Relaxed structures: Co

Films of Co with (10-10) faces were cut to different thicknesses. Each has the bulk's composition, and bare surfaces. The in-plane lattice was held at the bulk's, and all atoms relaxed.

The (10-10) surface of Co (P63/mmc), 10.8 Å film, spin-polarized, relaxed in PBE (VASP):
10
Lattice="2.4927 0 0 0 4.023 0 0 0 22.3539" pbc="T T F"
Co 1.246 3.017 6.588
Co 0 1.006 7.209
Co 0 3.017 8.663
Co 1.246 1.006 9.37
Co 1.246 3.017 10.826
Co 0 1.006 11.528
Co 0 3.017 12.984
Co 1.246 1.006 13.691
Co 1.246 3.017 15.145
Co 0 1.006 15.766

The (10-10) surface of Co (P63/mmc), 13.0 Å film, spin-polarized, relaxed in PBE (VASP):
12
Lattice="2.4927 0 0 0 4.023 0 0 0 24.5124" pbc="T T F"
Co 1.246 3.017 6.588
Co 0 1.006 7.212
Co 0 3.017 8.664
Co 1.246 1.006 9.371
Co 1.246 3.017 10.825
Co 0 1.006 11.533
Co 0 3.017 12.979
Co 1.246 1.006 13.687
Co 1.246 3.017 15.142
Co 0 1.006 15.849
Co 0 3.017 17.301
Co 1.246 1.006 17.925
